Relaxed structures: Ag3Cu4Al3

Biaxial strain was applied to Ag3Cu4Al3 in the (0001) plane. Positive strain is tensile. The atoms and the rest of the lattice relaxed, so that the only stress is the imposed one.

Ag3Cu4Al3 (P3m1), relaxed in PBEsol (VASP):
{"group": "P3m1", "cell": {"a": 2.791, "c": 21.058}, "sites": [["Ag", "1a", 0, 0, 0.144], ["Ag", "1c", "2/3", "1/3", 0.4465], ["Ag", "1c", "2/3", "1/3", 0.6606], ["Al", "1a", 0, 0, 0.3388], ["Al", "1a", 0, 0, 0.5548], ["Al", "1a", 0, 0, 0.9481], ["Cu", "1a", 0, 0, 0.764], ["Cu", "1c", "2/3", "1/3", 0.0407], ["Cu", "1c", "2/3", "1/3", 0.2473], ["Cu", "1c", "2/3", "1/3", 0.8551]]}

Ag3Cu4Al3 (P3m1), +1.5% biaxial strain in the (0001) plane, relaxed in r2SCAN (VASP):
{"group": "P3m1", "cell": {"a": 2.843, "c": 20.935}, "sites": [["Ag", "1a", 0, 0, 0.144], ["Ag", "1c", "2/3", "1/3", 0.4466], ["Ag", "1c", "2/3", "1/3", 0.6605], ["Al", "1a", 0, 0, 0.3388], ["Al", "1a", 0, 0, 0.5547], ["Al", "1a", 0, 0, 0.9478], ["Cu", "1a", 0, 0, 0.7645], ["Cu", "1c", "2/3", "1/3", 0.0397], ["Cu", "1c", "2/3", "1/3", 0.2481], ["Cu", "1c", "2/3", "1/3", 0.8553]]}

Ag3Cu4Al3 (P3m1), +1.5% biaxial strain in the (0001) plane, relaxed in PBEsol (VASP):
{"group": "P3m1", "cell": {"a": 2.833, "c": 20.779}, "sites": [["Ag", "1a", 0, 0, 0.1441], ["Ag", "1c", "2/3", "1/3", 0.4467], ["Ag", "1c", "2/3", "1/3", 0.6604], ["Al", "1a", 0, 0, 0.3389], ["Al", "1a", 0, 0, 0.5548], ["Al", "1a", 0, 0, 0.9481], ["Cu", "1a", 0, 0, 0.7639], ["Cu", "1c", "2/3", "1/3", 0.0406], ["Cu", "1c", "2/3", "1/3", 0.2475], ["Cu", "1c", "2/3", "1/3", 0.855]]}

Ag3Cu4Al3 (P3m1), +3% biaxial strain in the (0001) plane, relaxed in r2SCAN (VASP):
{"group": "P3m1", "cell": {"a": 2.885, "c": 20.666}, "sites": [["Ag", "1a", 0, 0, 0.144], ["Ag", "1c", "2/3", "1/3", 0.4468], ["Ag", "1c", "2/3", "1/3", 0.6604], ["Al", "1a", 0, 0, 0.3389], ["Al", "1a", 0, 0, 0.5547], ["Al", "1a", 0, 0, 0.9477], ["Cu", "1a", 0, 0, 0.7645], ["Cu", "1c", "2/3", "1/3", 0.0396], ["Cu", "1c", "2/3", "1/3", 0.2482], ["Cu", "1c", "2/3", "1/3", 0.8552]]}

Ag3Cu4Al3 (P3m1), +3% biaxial strain in the (0001) plane, relaxed in PBEsol (VASP):
{"group": "P3m1", "cell": {"a": 2.875, "c": 20.509}, "sites": [["Ag", "1a", 0, 0, 0.1442], ["Ag", "1c", "2/3", "1/3", 0.4469], ["Ag", "1c", "2/3", "1/3", 0.6602], ["Al", "1a", 0, 0, 0.339], ["Al", "1a", 0, 0, 0.5547], ["Al", "1a", 0, 0, 0.948], ["Cu", "1a", 0, 0, 0.7639], ["Cu", "1c", "2/3", "1/3", 0.0405], ["Cu", "1c", "2/3", "1/3", 0.2477], ["Cu", "1c", "2/3", "1/3", 0.8549]]}

Ag3Cu4Al3 (P3m1), +4.5% biaxial strain in the (0001) plane, relaxed in r2SCAN (VASP):
{"group": "P3m1", "cell": {"a": 2.927, "c": 20.391}, "sites": [["Ag", "1a", 0, 0, 0.1439], ["Ag", "1c", "2/3", "1/3", 0.447], ["Ag", "1c", "2/3", "1/3", 0.6604], ["Al", "1a", 0, 0, 0.3389], ["Al", "1a", 0, 0, 0.5549], ["Al", "1a", 0, 0, 0.9475], ["Cu", "1a", 0, 0, 0.7646], ["Cu", "1c", "2/3", "1/3", 0.0394], ["Cu", "1c", "2/3", "1/3", 0.2483], ["Cu", "1c", "2/3", "1/3", 0.8551]]}

Ag3Cu4Al3 (P3m1), +4.5% biaxial strain in the (0001) plane, relaxed in PBEsol (VASP):
{"group": "P3m1", "cell": {"a": 2.917, "c": 20.233}, "sites": [["Ag", "1a", 0, 0, 0.1441], ["Ag", "1c", "2/3", "1/3", 0.4471], ["Ag", "1c", "2/3", "1/3", 0.6601], ["Al", "1a", 0, 0, 0.3389], ["Al", "1a", 0, 0, 0.555], ["Al", "1a", 0, 0, 0.9479], ["Cu", "1a", 0, 0, 0.764], ["Cu", "1c", "2/3", "1/3", 0.0403], ["Cu", "1c", "2/3", "1/3", 0.2477], ["Cu", "1c", "2/3", "1/3", 0.8549]]}

Ag3Cu4Al3 (P3m1), +4.5% biaxial strain in the (0001) plane, other dimensions held, relaxed in r2SCAN (VASP):
{"group": "P3m1", "cell": {"a": 2.927, "c": 21.206}, "sites": [["Ag", "1a", 0, 0, 0.1439], ["Ag", "1c", "2/3", "1/3", 0.4462], ["Ag", "1c", "2/3", "1/3", 0.6609], ["Al", "1a", 0, 0, 0.3385], ["Al", "1a", 0, 0, 0.5545], ["Al", "1a", 0, 0, 0.9477], ["Cu", "1a", 0, 0, 0.7653], ["Cu", "1c", "2/3", "1/3", 0.039], ["Cu", "1c", "2/3", "1/3", 0.2484], ["Cu", "1c", "2/3", "1/3", 0.8557]]}

Ag3Cu4Al3 (P3m1), +4.5% biaxial strain in the (0001) plane, other dimensions held, relaxed in PBEsol (VASP):
{"group": "P3m1", "cell": {"a": 2.917, "c": 21.057}, "sites": [["Ag", "1a", 0, 0, 0.144], ["Ag", "1c", "2/3", "1/3", 0.4464], ["Ag", "1c", "2/3", "1/3", 0.6607], ["Al", "1a", 0, 0, 0.3385], ["Al", "1a", 0, 0, 0.5547], ["Al", "1a", 0, 0, 0.9481], ["Cu", "1a", 0, 0, 0.7645], ["Cu", "1c", "2/3", "1/3", 0.0401], ["Cu", "1c", "2/3", "1/3", 0.2477], ["Cu", "1c", "2/3", "1/3", 0.8553]]}
